Relaxed structures from a DFT study of P on O's site in SrTiO3 (Pm-3m)

They can include metastable forms and reference structures, such as a clean host or a free molecule. Learned potentials proposed many of the starting structures, and made any amorphous part.

A periodic cell (O35PSr12Ti12, charge +3), relaxed in HSE06:
60
Lattice="3.9067 7.8133 3.9067 3.9067 3.9067 -7.8133 -3.9067 7.8133 -3.9067" pbc="T T T"
Ti 1.907 9.719 -9.752
O 1.412 11.987 -9.717
Sr -0.041 7.834 -7.789
O 1.91 9.833 -7.834
Sr 3.926 11.677 -7.774
O -1.912 9.767 -7.746
O 2.255 13.748 -7.723
Sr -0.066 11.597 -7.621
Sr 4.006 15.741 -7.638
P 4.374 5.449 -6.233
Ti -2.064 9.747 -5.955
Ti 1.786 5.826 -5.936
O 1.995 7.75 -5.881
O 3.957 9.635 -5.943
O 5.762 11.717 -5.883
O 0.048 13.562 -5.893
Ti 5.802 13.636 -5.87
O 1.941 3.886 -5.829
O -1.902 7.848 -5.784
Ti 1.923 9.78 -5.796
O 2.064 11.698 -5.84
Ti 1.964 13.719 -5.78
O 1.872 15.626 -5.81
O 3.877 17.499 -5.848
O 0.002 9.801 -5.692
O 3.941 13.784 -5.742
Sr 0.019 7.748 -3.992
Sr 0.04 11.8 -3.972
O 2.031 5.828 -3.939
O -2.007 5.921 -3.89
Sr 3.904 7.856 -3.873
O 2.131 9.761 -3.926
O 5.822 9.777 -3.89
Sr 3.872 11.71 -3.927
O 1.97 13.676 -3.882
O 5.862 13.667 -3.918
O -2.502 9.808 -3.597
O 0.133 9.449 -2.226
O -1.886 3.973 -1.967
Ti 1.973 5.905 -2.028
O -0.044 6.054 -1.975
Ti 5.859 9.804 -2.022
O 0.022 13.791 -2.04
O 1.869 3.886 -1.885
O 2.143 7.77 -1.949
Ti 2.018 9.775 -1.941
O 3.91 9.817 -1.865
O 1.857 11.715 -1.933
O -1.613 11.809 -1.874
O 3.885 13.622 -1.944
Ti 1.864 13.664 -1.947
Ti -1.477 10.054 -1.663
Sr -0.09 4.065 -0.151
Sr 3.899 7.824 -0.056
O 1.955 5.851 -0.017
O 1.838 9.776 -0.011
Sr 3.891 11.717 -0.008
Ti 1.883 5.875 1.842
O 3.865 9.706 1.87
Sr 3.755 7.593 3.608

A periodic cell (O35PSr12Ti12, charge +2, net moment 1 μB), relaxed in HSE06:
60
Lattice="3.9067 7.8133 3.9067 3.9067 3.9067 -7.8133 -3.9067 7.8133 -3.9067" pbc="T T T"
O -0.032 9.893 -9.631
O 2.044 9.777 -7.819
Sr 3.903 11.69 -7.77
O 1.939 13.691 -7.791
Sr 3.928 15.648 -7.759
Sr 0.123 11.583 -7.605
Ti 1.523 5.843 -6.127
O 3.897 13.669 -6.063
O 1.733 7.794 -5.962
O -1.985 7.846 -5.854
Ti 1.962 9.671 -5.861
O -0.036 9.803 -5.855
O 5.819 11.694 -5.86
O 5.824 15.633 -5.885
O 3.907 9.629 -5.791
Ti 5.867 9.725 -5.78
Ti -1.975 9.764 -5.777
O 1.995 11.709 -5.844
Ti 2.004 13.674 -5.828
O 1.98 15.647 -5.822
P 3.741 5.875 -5.711
O 0.028 13.648 -5.71
O -0.15 5.871 -5.404
O 2.756 5.859 -4.418
Sr 3.833 11.595 -4.024
O 5.42 13.676 -4
Sr 3.836 15.766 -3.992
Sr -0.007 7.879 -3.879
O 1.925 9.743 -3.919
O 5.962 9.745 -3.917
Sr 0.061 11.699 -3.909
O 2.151 13.673 -3.87
O -1.952 9.812 -3.843
Sr 4.05 7.93 -3.703
O 0.031 5.845 -2.171
O 2.001 7.752 -2.065
O 5.643 11.737 -2.059
O -0.007 13.719 -2.106
O 1.94 3.952 -2.03
Ti -1.912 5.912 -2.012
O 3.917 9.748 -2.011
Ti 2.05 9.767 -1.962
O 1.937 11.711 -1.958
Ti 1.891 13.661 -1.957
O -1.852 7.824 -1.948
O 0.114 9.714 -1.859
Ti -1.699 9.782 -1.866
Ti 5.906 9.853 -1.874
O -1.794 11.723 -1.942
O -0.052 1.968 -1.799
Ti 2.006 5.867 -1.793
Sr -0.042 3.991 -0.123
O 1.816 5.858 -0.025
Sr 3.957 7.839 0.026
O 2.086 9.713 -0.019
O 5.762 9.804 0.023
O 1.691 13.69 0.031
Sr 3.876 11.661 0.055
Ti 1.914 9.758 1.873
Sr 3.884 7.744 3.812

A periodic cell (O35PSr12Ti12, charge +1), relaxed in HSE06:
60
Lattice="3.9067 7.8133 3.9067 3.9067 3.9067 -7.8133 -3.9067 7.8133 -3.9067" pbc="T T T"
O -0.038 9.915 -9.631
O 2.047 9.772 -7.82
Sr 3.908 11.705 -7.77
O 1.942 13.694 -7.792
Sr 3.93 15.634 -7.762
Sr 0.103 11.613 -7.647
Ti 1.559 5.842 -6.091
O 3.899 13.673 -6.052
O 1.665 7.828 -5.958
Ti 1.95 9.67 -5.87
O -0.042 9.838 -5.854
O 1.999 11.716 -5.854
O 5.814 11.704 -5.857
O 5.823 15.623 -5.879
O -1.952 7.856 -5.849
O 3.909 9.608 -5.79
Ti 5.883 9.709 -5.785
Ti -1.97 9.77 -5.793
Ti 1.996 13.675 -5.829
O 1.979 15.641 -5.83
P 3.768 5.875 -5.726
O 0.03 13.651 -5.705
O -0.141 5.872 -5.4
O 2.71 5.858 -4.393
Sr 3.837 11.598 -4.022
O 5.455 13.673 -3.981
Sr 3.842 15.757 -4.001
Sr 0.001 7.877 -3.879
O 5.964 9.748 -3.916
O 1.918 9.752 -3.921
Sr 0.063 11.702 -3.904
O 2.159 13.676 -3.871
O -1.969 9.807 -3.83
Sr 4.011 7.909 -3.74
O 0.054 5.795 -2.191
O 1.978 7.743 -2.062
O 5.565 11.703 -2.05
O 0.014 13.774 -2.119
O 1.951 3.939 -2.018
Ti -1.903 5.926 -2.01
O 3.9 9.708 -2.011
Ti 2.019 9.767 -1.96
O 1.939 11.717 -1.958
Ti 1.903 13.673 -1.953
O -1.737 7.775 -1.943
O 0.108 9.721 -1.859
Ti -1.755 9.782 -1.876
Ti 5.882 9.852 -1.891
O -1.681 11.771 -1.947
O -0.045 1.963 -1.807
Ti 1.991 5.859 -1.803
Sr -0.047 3.971 -0.087
O 1.808 5.862 -0.03
Sr 3.948 7.846 0.02
O 2.082 9.715 -0.018
O 5.757 9.793 0.026
Sr 3.872 11.655 0.044
O 1.686 13.684 0.029
Ti 1.914 9.757 1.889
Sr 3.881 7.754 3.84

A periodic cell (O35PSr12Ti12, net moment 1 μB), relaxed in HSE06:
60
Lattice="3.9067 7.8133 3.9067 3.9067 3.9067 -7.8133 -3.9067 7.8133 -3.9067" pbc="T T T"
O 1.933 7.799 -9.728
O -0.04 9.88 -9.621
O 2.045 9.767 -7.79
Sr 0.025 11.68 -7.766
O 1.902 13.716 -7.801
Sr 3.943 15.65 -7.775
P 3.9 5.912 -5.981
O -0.008 9.88 -5.98
O 3.92 13.691 -6.018
Ti 1.633 5.797 -5.949
O 1.677 7.846 -5.861
Ti 1.89 9.672 -5.904
Ti -1.975 9.766 -5.873
O 2.021 11.736 -5.856
Ti 1.984 13.652 -5.95
O -1.928 7.852 -5.83
O 3.928 9.6 -5.781
O 5.812 11.71 -5.819
O 0.024 13.647 -5.781
O 1.964 15.638 -5.816
O -0.158 5.855 -5.551
Sr 3.864 11.63 -4.024
Sr 0.042 11.774 -4.015
Sr 3.853 15.683 -3.984
O 2.029 5.844 -3.893
Sr 0.008 7.791 -3.91
O 5.956 9.745 -3.881
O -1.645 9.779 -3.858
O 1.864 9.775 -3.883
O 2.092 13.671 -3.873
O 5.522 13.652 -3.865
Sr 3.939 7.865 -3.831
O 0.005 5.815 -2.064
O 0.018 13.797 -2.068
Ti 1.977 5.871 -2.044
Ti -1.944 5.951 -2.001
O 2.002 7.782 -1.953
O 3.898 9.707 -2.049
Ti -1.636 9.826 -2.003
Ti 2.028 9.78 -1.981
Ti 5.865 9.79 -1.972
O 5.605 11.686 -1.951
Ti 1.885 13.672 -2.018
O 1.935 3.91 -1.917
O -1.764 7.783 -1.918
O 1.92 11.713 -1.935
O -1.615 11.754 -1.948
O 0.002 1.949 -1.688
O 0.168 9.673 -1.661
Sr -0.018 4.067 -0.179
Sr -0.042 15.508 -0.131
O 1.865 5.866 0.021
Sr 0.035 7.77 0.01
Sr 3.909 7.803 -0.048
O 5.718 9.778 0.046
Sr 3.877 11.704 0.03
O 2.178 9.755 0.064
O 1.748 13.672 0.058
Ti 1.937 5.818 1.896
Ti 1.942 9.777 1.919

A periodic cell (O35PSr12Ti12, charge -1), relaxed in HSE06:
60
Lattice="3.9067 7.8133 3.9067 3.9067 3.9067 -7.8133 -3.9067 7.8133 -3.9067" pbc="T T T"
O 1.959 11.693 -9.736
O 1.972 9.735 -7.81
Sr 0.009 11.688 -7.821
O 2.151 13.731 -7.8
Sr 3.956 15.691 -7.727
O 0.014 9.985 -5.962
O 0.012 13.535 -6.008
Ti 1.719 5.879 -5.869
P 3.912 6.066 -5.89
O -1.803 7.841 -5.884
O 3.93 9.546 -5.872
Ti 1.902 9.711 -5.865
O 2.113 11.733 -5.89
Ti 1.994 13.673 -5.927
O 3.909 13.823 -5.87
O 1.562 7.847 -5.847
Ti -1.931 9.782 -5.805
O 5.71 11.721 -5.838
Ti 5.838 13.689 -5.795
O 1.834 15.643 -5.824
O 3.883 17.547 -5.814
Sr 0.05 11.779 -4.019
Sr 3.841 15.675 -3.952
O 1.729 5.828 -3.887
Sr -0.021 7.801 -3.866
O 5.874 9.734 -3.915
O -1.668 9.764 -3.935
O 1.951 9.794 -3.928
Sr 3.87 11.709 -3.946
Sr 7.782 11.671 -3.92
O 1.899 13.661 -3.918
O 5.63 13.69 -3.922
Sr 3.936 7.948 -3.768
O -1.856 3.902 -1.98
Ti 1.977 5.892 -2.018
Ti -1.926 5.951 -1.954
O 2.146 7.782 -1.969
Ti -1.703 9.873 -1.953
O 3.888 9.885 -1.985
O 5.813 11.696 -1.986
O -1.512 11.758 -1.977
Ti 1.88 13.693 -1.985
O -0.009 13.919 -1.966
O 1.836 3.911 -1.938
O -0.002 5.964 -1.905
O 0.143 9.478 -1.906
Ti 1.979 9.811 -1.911
Ti 5.854 9.822 -1.923
O 1.724 11.71 -1.934
O 3.745 13.468 -1.946
O 0.008 1.853 -1.79
Sr -0.003 4.057 -0.16
O 1.989 5.873 -0.004
Sr 0.036 7.797 0.035
Sr 3.911 7.846 0.02
O 2.034 9.745 0.016
O 5.787 9.797 0.005
Sr 3.875 11.706 0.032
O 1.901 13.704 0.008
Ti 1.957 5.842 1.936

A periodic cell (O35PSr12Ti12, charge +5), relaxed in DD-RSH-CAM:
60
Lattice="3.9067 7.8133 3.9067 3.9067 3.9067 -7.8133 -3.9067 7.8133 -3.9067" pbc="T T T"
P 0.334 12.871 -9.86
Ti 1.895 9.684 -9.71
O 1.488 11.86 -9.477
O 1.974 5.967 -7.789
O 1.894 9.71 -7.791
Sr 3.931 11.709 -7.782
O 2.249 13.883 -7.742
Sr -0.053 11.603 -7.422
O 2.909 4.277 -6.066
Ti -2.053 9.752 -6.081
Ti 1.742 6.004 -5.877
O -1.898 7.848 -5.898
O 3.91 9.698 -5.91
O 2.019 11.734 -5.901
O 5.771 11.728 -5.877
O 0.038 13.613 -5.898
Ti 5.802 13.667 -5.861
O 3.902 17.378 -5.864
O 1.927 7.787 -5.767
Ti 1.915 9.785 -5.798
Ti 1.957 13.645 -5.78
O 3.947 13.77 -5.778
O 1.836 15.653 -5.795
O -0.029 9.803 -5.696
Sr 3.872 11.704 -3.98
O 2.004 2.105 -3.947
O 1.908 5.747 -3.933
O -1.99 5.955 -3.912
Sr -0.039 7.798 -3.927
Sr 3.871 7.827 -3.872
O 2.079 9.824 -3.921
O 5.863 9.78 -3.903
Sr 0.042 11.817 -3.929
O 1.986 13.656 -3.921
Sr 3.875 15.622 -3.916
O -2.866 9.531 -3.337
O 0.049 9.659 -2.159
Ti 5.919 9.59 -2.055
O 0.012 13.684 -2.082
O -1.85 3.949 -2.005
Ti 1.897 5.909 -1.996
O 2.094 7.822 -2.021
Ti 2.091 9.805 -1.955
O -1.855 11.768 -2.036
O 3.913 13.528 -1.974
Ti 1.881 13.636 -1.962
O -0.048 6.046 -1.944
O 3.983 9.971 -1.93
O 1.889 11.734 -1.927
O 1.879 3.863 -1.817
Ti -1.588 10.061 -1.685
Sr -0.049 3.98 -0.098
Sr 3.837 7.783 -0.08
O 1.923 5.929 -0.033
O 1.901 9.766 -0.035
Sr 3.834 11.741 0.05
Sr 0.183 11.798 0.074
Ti 1.844 5.891 1.837
O 3.902 9.694 1.857
Sr 3.826 7.61 3.409

A periodic cell (O35PSr12Ti12, charge +4, net moment 1 μB), relaxed in DD-RSH-CAM:
60
Lattice="3.9067 7.8133 3.9067 3.9067 3.9067 -7.8133 -3.9067 7.8133 -3.9067" pbc="T T T"
Ti 1.928 9.669 -9.756
O 1.326 12.059 -9.662
O 2.022 5.842 -7.81
O -1.897 9.758 -7.779
O 1.904 9.821 -7.843
Sr 3.958 11.662 -7.748
O 2.268 13.735 -7.746
Sr 4.026 15.72 -7.655
Sr -0.065 11.59 -7.575
P 4.287 5.402 -6.243
Ti -2.046 9.74 -6.01
Ti 1.754 5.849 -5.908
O 1.973 7.749 -5.875
O 3.952 9.652 -5.937
O 5.792 11.706 -5.892
O 0.047 13.59 -5.908
Ti 5.828 13.622 -5.872
O 3.899 17.502 -5.882
O 1.988 3.896 -5.844
O -1.916 7.846 -5.785
Ti 1.923 9.782 -5.802
O 2.038 11.695 -5.846
Ti 1.985 13.728 -5.774
O 1.911 15.62 -5.836
O -0.006 9.793 -5.705
O 3.959 13.746 -5.739
Sr 0.056 7.75 -3.991
Sr 0.07 11.816 -3.981
O 1.985 5.828 -3.934
O -1.994 5.924 -3.89
O 2.106 9.76 -3.923
O 5.84 9.773 -3.909
Sr 3.882 11.704 -3.942
O 1.961 13.681 -3.893
Sr 3.876 15.643 -3.897
Sr 3.89 7.883 -3.848
O -2.62 9.829 -3.509
O 0.112 9.531 -2.187
O -1.88 3.956 -1.969
Ti 1.975 5.903 -2.016
O -0.051 6.044 -1.962
O 2.105 7.782 -1.957
Ti 5.904 9.807 -2.042
Ti 1.881 13.649 -1.954
O 3.88 13.628 -1.971
O 0.026 13.739 -2.042
O 1.88 3.874 -1.895
Ti 2.075 9.78 -1.939
O 3.931 9.813 -1.892
O 1.894 11.714 -1.932
O -1.665 11.775 -1.89
Ti -1.478 10.039 -1.671
Sr -0.083 4.088 -0.149
Sr 3.906 7.807 -0.079
O 1.96 5.846 -0.023
O 1.872 9.772 -0.012
Sr 3.906 11.712 -0.01
Ti 1.884 5.865 1.842
O 3.886 9.699 1.863
Sr 3.773 7.56 3.549

A periodic cell (O35PSr12Ti12, charge +3), relaxed in DD-RSH-CAM:
60
Lattice="3.9067 7.8133 3.9067 3.9067 3.9067 -7.8133 -3.9067 7.8133 -3.9067" pbc="T T T"
Ti 1.907 9.713 -9.751
O 1.437 11.992 -9.707
O -1.922 9.767 -7.754
O 1.91 9.826 -7.837
Sr 3.933 11.666 -7.769
O 2.259 13.76 -7.709
Sr -0.066 11.592 -7.619
Sr 4.012 15.745 -7.632
P 4.393 5.429 -6.235
Ti -2.064 9.746 -5.97
Ti 1.779 5.822 -5.931
O 1.993 7.746 -5.881
O 3.953 9.655 -5.937
O 5.78 11.723 -5.888
O 0.044 13.575 -5.892
Ti 5.805 13.639 -5.867
O 3.878 17.511 -5.853
O -1.918 7.848 -5.793
Ti 1.925 9.772 -5.802
O 2.045 11.695 -5.843
Ti 1.972 13.72 -5.775
O 1.891 15.625 -5.809
O -0.002 9.793 -5.711
O 3.94 13.76 -5.748
Sr 0.021 7.759 -3.981
Sr 0.049 11.802 -3.98
O 2.016 5.827 -3.937
O -2.011 5.913 -3.89
Sr 3.892 7.863 -3.866
O 2.117 9.757 -3.932
O 5.829 9.784 -3.894
Sr 3.868 11.703 -3.93
O 1.967 13.674 -3.881
O 5.848 13.663 -3.918
Sr 3.866 15.645 -3.886
O -2.492 9.804 -3.582
O 0.138 9.488 -2.199
O -1.9 3.974 -1.962
Ti 1.974 5.9 -2.026
O -0.049 6.037 -1.972
O 2.12 7.767 -1.953
Ti 5.856 9.804 -2.026
Ti 1.875 13.661 -1.95
O 0.025 13.779 -2.038
O 1.878 3.881 -1.89
Ti 2.022 9.773 -1.943
O 3.913 9.795 -1.881
O 1.878 11.714 -1.937
O 5.815 11.698 -1.922
O -1.627 11.822 -1.867
O 3.884 13.639 -1.947
Ti -1.485 10.073 -1.648
Sr -0.083 4.064 -0.147
Sr 3.897 7.818 -0.068
O 1.957 5.851 -0.02
O 1.858 9.776 -0.012
Sr 3.887 11.717 -0.013
Ti 1.885 5.881 1.841
O 3.866 9.716 1.877
Sr 3.762 7.596 3.607

A periodic cell (O35PSr12Ti12, charge +2, net moment 1 μB), relaxed in DD-RSH-CAM:
60
Lattice="3.9067 7.8133 3.9067 3.9067 3.9067 -7.8133 -3.9067 7.8133 -3.9067" pbc="T T T"
O -0.041 9.893 -9.65
O 2.029 9.776 -7.815
Sr 3.902 11.688 -7.76
O 1.964 13.69 -7.798
Sr 3.931 15.66 -7.746
Sr 0.123 11.581 -7.6
Ti 1.523 5.841 -6.137
O 1.73 7.796 -5.968
O 3.892 13.667 -6.046
O -1.991 7.855 -5.854
Ti 1.962 9.664 -5.856
O -0.036 9.806 -5.85
O 5.818 11.697 -5.859
O 5.824 15.636 -5.885
O 3.907 9.633 -5.799
Ti 5.865 9.721 -5.778
Ti -1.973 9.768 -5.783
O 1.991 11.708 -5.842
Ti 2.003 13.674 -5.841
O 1.975 15.645 -5.823
P 3.749 5.87 -5.73
O 0.019 13.651 -5.733
O -0.149 5.873 -5.451
O 2.758 5.856 -4.454
Sr 3.829 11.597 -4.027
O 5.424 13.674 -4.001
Sr 3.833 15.763 -4
Sr -0.009 7.868 -3.888
O 1.941 9.736 -3.918
O 5.934 9.749 -3.917
Sr 0.077 11.702 -3.908
O 2.114 13.674 -3.871
O -1.936 9.809 -3.848
Sr 4.047 7.927 -3.695
O 0.037 5.842 -2.142
O 2.003 7.741 -2.051
O 5.628 11.738 -2.06
O -0.009 13.72 -2.07
O 1.944 3.956 -2.02
Ti -1.92 5.92 -2.008
O 3.906 9.736 -1.996
Ti 2.043 9.763 -1.961
O 1.94 11.709 -1.959
Ti 1.888 13.66 -1.954
O -1.829 7.825 -1.945
O 0.123 9.714 -1.876
Ti -1.678 9.788 -1.868
Ti 5.891 9.858 -1.874
O -1.779 11.722 -1.933
O -0.051 1.969 -1.812
Ti 2.007 5.864 -1.76
Sr -0.05 3.994 -0.136
Sr -0.024 15.547 -0.104
O 1.838 5.852 -0.006
Sr 3.963 7.843 0.037
O 2.067 9.721 -0.013
O 5.776 9.81 0.015
O 1.713 13.694 0.034
Sr 3.864 11.665 0.054
Ti 1.911 9.759 1.885

A periodic cell (O35PSr12Ti12, charge +1), relaxed in DD-RSH-CAM:
60
Lattice="3.9067 7.8133 3.9067 3.9067 3.9067 -7.8133 -3.9067 7.8133 -3.9067" pbc="T T T"
O -0.043 9.91 -9.647
O 2.039 9.771 -7.818
Sr 3.902 11.706 -7.757
O 1.959 13.691 -7.796
Sr 3.929 15.642 -7.754
Sr 0.103 11.613 -7.648
Ti 1.556 5.842 -6.095
O 1.668 7.83 -5.957
O 3.895 13.673 -6.036
Ti 1.95 9.668 -5.866
O -0.042 9.839 -5.852
O 5.816 11.707 -5.858
O 5.829 15.622 -5.878
O -1.96 7.861 -5.85
O 3.91 9.616 -5.794
Ti 5.882 9.707 -5.789
Ti -1.971 9.773 -5.803
O 1.992 11.715 -5.849
Ti 1.994 13.674 -5.84
O 1.976 15.639 -5.828
P 3.772 5.871 -5.73
O 0.023 13.654 -5.728
O -0.146 5.873 -5.432
O 2.706 5.856 -4.415
Sr 3.837 11.605 -4.021
O 5.465 13.672 -3.981
Sr 3.847 15.751 -4.001
Sr -0.003 7.873 -3.886
O 1.927 9.748 -3.917
O 5.944 9.752 -3.919
Sr 0.069 11.706 -3.903
O 2.128 13.679 -3.873
O -1.954 9.802 -3.84
Sr 4.008 7.906 -3.738
O 0.056 5.796 -2.169
O 1.977 7.739 -2.054
O 0.012 13.773 -2.089
O 1.951 3.942 -2.012
Ti -1.912 5.925 -2.004
O 3.896 9.702 -2.001
Ti 2.02 9.764 -1.957
O 1.94 11.713 -1.96
O 5.561 11.703 -2.047
Ti 1.901 13.672 -1.951
O -1.725 7.773 -1.943
O 0.12 9.719 -1.871
Ti -1.732 9.785 -1.88
Ti 5.872 9.854 -1.898
O -1.676 11.768 -1.942
O -0.045 1.966 -1.814
Ti 1.993 5.858 -1.783
Sr -0.05 3.976 -0.092
Sr -0.023 15.558 -0.074
O 1.823 5.86 -0.019
Sr 3.95 7.846 0.027
O 2.068 9.72 -0.012
O 5.767 9.798 0.016
Sr 3.86 11.657 0.043
O 1.711 13.687 0.03
Ti 1.91 9.755 1.9

A periodic cell (O35PSr12Ti12, net moment 1 μB), relaxed in DD-RSH-CAM:
60
Lattice="3.9067 7.8133 3.9067 3.9067 3.9067 -7.8133 -3.9067 7.8133 -3.9067" pbc="T T T"
O 1.935 7.8 -9.728
O -0.035 9.88 -9.636
O 2.029 9.771 -7.796
Sr 0.023 11.668 -7.751
O 1.938 13.714 -7.801
Sr 3.947 15.651 -7.771
P 3.904 5.911 -5.979
O -0.009 9.874 -5.963
O 3.919 13.689 -5.994
Ti 1.625 5.8 -5.948
O 1.672 7.847 -5.863
Ti 1.893 9.675 -5.901
Ti -1.969 9.766 -5.863
O 2.014 11.735 -5.858
Ti 1.988 13.657 -5.941
O -1.942 7.85 -5.833
O 3.926 9.613 -5.79
O 5.815 11.709 -5.824
O 0.025 13.644 -5.807
O 1.968 15.64 -5.82
O -0.166 5.865 -5.587
Sr 3.864 11.639 -4.015
Sr 0.043 11.768 -4.011
Sr 3.855 15.681 -3.975
O 1.991 5.845 -3.899
Sr 0.007 7.79 -3.912
O 5.938 9.746 -3.886
O -1.657 9.775 -3.861
O 1.889 9.77 -3.893
O 2.062 13.673 -3.88
O 5.539 13.652 -3.875
Sr 3.939 7.877 -3.818
O 0.012 13.785 -2.051
O 0.007 5.814 -2.042
Ti -1.941 5.947 -1.997
Ti 1.977 5.869 -2.044
O 3.901 9.702 -2.025
Ti -1.638 9.823 -1.996
Ti 2.026 9.777 -1.978
Ti 5.858 9.798 -1.967
O 5.595 11.688 -1.953
Ti 1.884 13.668 -2.014
O 1.935 3.909 -1.919
O -1.752 7.782 -1.92
O 2.005 7.78 -1.95
O 1.922 11.712 -1.936
O -1.618 11.751 -1.945
O -0.001 1.956 -1.71
O 0.168 9.676 -1.699
Sr -0.017 4.075 -0.168
Sr -0.043 15.499 -0.133
O 1.885 5.864 0.014
Sr 0.04 7.771 0.014
Sr 3.912 7.803 -0.039
O 5.738 9.778 0.042
Sr 3.876 11.708 0.033
O 2.159 9.757 0.055
O 1.765 13.673 0.053
Ti 1.945 5.815 1.897
Ti 1.939 9.775 1.923

A periodic cell (O35PSr12Ti12, charge -1), relaxed in DD-RSH-CAM:
60
Lattice="3.9067 7.8133 3.9067 3.9067 3.9067 -7.8133 -3.9067 7.8133 -3.9067" pbc="T T T"
O -0.026 9.765 -9.725
O 1.967 9.742 -7.808
Sr 0.016 11.685 -7.807
O 2.163 13.725 -7.799
Sr 3.954 15.691 -7.727
O 0.015 9.961 -5.957
O 0.006 13.56 -6.002
Ti 1.708 5.876 -5.87
P 3.912 6.03 -5.884
O -1.841 7.842 -5.877
O 1.585 7.847 -5.852
O 3.934 9.565 -5.877
Ti 1.907 9.712 -5.866
O 2.088 11.736 -5.885
Ti 1.99 13.676 -5.929
O 3.907 13.788 -5.869
Ti -1.934 9.785 -5.799
O 5.738 11.722 -5.846
Ti 5.836 13.693 -5.796
O 1.867 15.639 -5.833
Sr 0.048 11.779 -4.011
Sr 3.845 15.672 -3.95
Sr -0.026 3.902 -3.869
O 1.722 5.836 -3.885
Sr -0.018 7.81 -3.867
O 5.874 9.747 -3.917
O -1.671 9.773 -3.936
O 1.966 9.792 -3.933
Sr 3.872 11.707 -3.945
Sr 7.779 11.675 -3.927
O 1.898 13.667 -3.916
O 5.625 13.677 -3.924
Sr 3.936 7.945 -3.768
O -1.886 3.898 -1.975
Ti 1.968 5.888 -2.021
Ti -1.931 5.951 -1.952
O 2.112 7.779 -1.969
O 3.893 9.849 -1.972
Ti -1.693 9.87 -1.951
O 5.765 11.693 -1.977
O -1.535 11.757 -1.969
Ti 1.881 13.694 -1.984
O -0.007 13.897 -1.964
O 1.863 3.909 -1.943
O -0.007 5.933 -1.908
O -1.906 7.78 -1.926
O 0.153 9.517 -1.914
Ti 1.988 9.806 -1.915
Ti 5.852 9.826 -1.922
O 1.768 11.709 -1.936
O 3.738 13.512 -1.945
O 0.006 1.875 -1.801
Sr -0.005 4.05 -0.161
O 1.985 5.869 -0.003
Sr 0.033 7.8 0.023
Sr 3.909 7.846 0.01
O 2.03 9.754 0.01
O 5.8 9.789 0.005
O 1.894 13.698 0.012
Ti 1.96 5.846 1.933

A periodic cell (O35PSr12Ti12, net moment 1 μB), relaxed in HSE06:
60
Lattice="3.9067 7.8133 3.9067 3.9067 3.9067 -7.8133 -3.9067 7.8133 -3.9067" pbc="T T T"
O 1.852 11.712 -9.757
O 1.977 9.734 -7.819
Sr 0.001 11.68 -7.764
O 2.174 13.679 -7.799
Sr 3.945 15.706 -7.722
O 0.013 9.893 -5.966
O 0.03 13.517 -5.981
O 2.027 3.899 -5.876
Ti 1.646 5.91 -5.913
P 3.916 6.009 -5.896
O -1.841 7.785 -5.885
O 1.639 7.767 -5.875
O 3.913 9.525 -5.868
Ti 1.948 9.777 -5.862
O 2.096 11.671 -5.874
Ti 1.98 13.719 -5.9
O 3.906 13.775 -5.883
Ti -1.918 9.798 -5.777
O 5.722 11.673 -5.846
Ti 5.845 13.722 -5.82
O 1.842 15.605 -5.833
O 3.891 17.501 -5.811
Sr 0.025 11.786 -3.998
Sr 3.848 15.708 -3.959
Sr -0.014 3.9 -3.854
O 1.749 5.84 -3.871
Sr -0.009 7.811 -3.896
O 1.954 9.74 -3.933
O 5.881 9.725 -3.907
O -1.673 9.751 -3.944
Sr 3.865 11.711 -3.95
O 1.928 13.631 -3.914
O 5.587 13.656 -3.921
Sr 3.941 7.949 -3.761
O -1.864 3.881 -1.967
O 1.85 3.883 -1.952
Ti 1.967 5.913 -2.034
Ti -1.952 5.965 -1.954
O 3.907 9.903 -1.988
Ti 1.869 13.702 -1.98
O -0.021 13.831 -1.972
O -0.015 5.987 -1.915
O 2.186 7.762 -1.937
O 0.158 9.403 -1.935
Ti -1.632 9.848 -1.901
Ti 2.004 9.823 -1.92
Ti 5.873 9.857 -1.918
O -1.608 11.683 -1.95
O 1.7 11.662 -1.944
O 3.732 13.384 -1.897
O -0.014 1.842 -1.788
Sr 0.003 4.07 -0.175
O 1.968 5.828 0.01
Sr 0.05 7.802 0.04
Sr 3.915 7.855 0.022
O 2.031 9.736 0.016
O 5.786 9.767 -0.008
O 1.882 13.681 0.017
Ti 1.941 5.879 1.929
Sr 3.875 7.754 3.844

A periodic cell (O35PSr12Ti12, net moment 1 μB), relaxed in DD-RSH-CAM:
60
Lattice="3.9067 7.8133 3.9067 3.9067 3.9067 -7.8133 -3.9067 7.8133 -3.9067" pbc="T T T"
O 1.904 11.709 -9.755
O 1.973 9.738 -7.817
O 2.186 13.68 -7.799
Sr 0.002 11.665 -7.748
Sr 3.944 15.704 -7.723
O 0.014 9.87 -5.957
O 0.028 13.541 -5.986
Ti 1.64 5.904 -5.911
P 3.914 5.984 -5.888
O -1.876 7.793 -5.879
O 1.662 7.771 -5.876
O 3.915 9.552 -5.872
Ti 1.947 9.766 -5.863
O 2.071 11.674 -5.873
Ti 1.984 13.711 -5.906
O 3.906 13.749 -5.877
Ti -1.919 9.791 -5.779
O 5.747 11.675 -5.849
Ti 5.841 13.717 -5.817
O 1.87 15.606 -5.84
O 3.891 17.535 -5.815
Sr 3.863 11.71 -3.953
Sr 0.025 11.783 -3.997
Sr 3.848 15.707 -3.958
Sr -0.018 3.903 -3.855
O 1.736 5.842 -3.869
Sr -0.006 7.816 -3.893
O 1.968 9.742 -3.934
O 5.877 9.733 -3.907
O -1.672 9.757 -3.946
O 1.918 13.639 -3.915
O 5.588 13.655 -3.92
Sr 3.942 7.949 -3.758
O -1.89 3.881 -1.961
O 1.871 3.885 -1.953
Ti 1.962 5.905 -2.035
Ti -1.952 5.962 -1.954
O 3.91 9.866 -1.977
O 5.88 11.711 -1.967
Ti 1.866 13.697 -1.982
O -0.022 13.806 -1.97
O -0.015 5.955 -1.912
O 2.155 7.763 -1.94
O 0.165 9.454 -1.94
Ti -1.627 9.846 -1.903
Ti 2.009 9.815 -1.919
Ti 5.868 9.852 -1.919
O -1.629 11.685 -1.947
O 1.747 11.67 -1.946
O 3.728 13.442 -1.903
O -0.014 1.867 -1.792
Sr 0.002 4.066 -0.174
O 1.969 5.828 0.01
Sr 0.051 7.802 0.034
Sr 3.916 7.852 0.017
O 2.029 9.741 0.016
O 5.798 9.767 -0.008
O 1.88 13.68 0.02
Ti 1.945 5.873 1.927
Sr 3.873 7.747 3.829
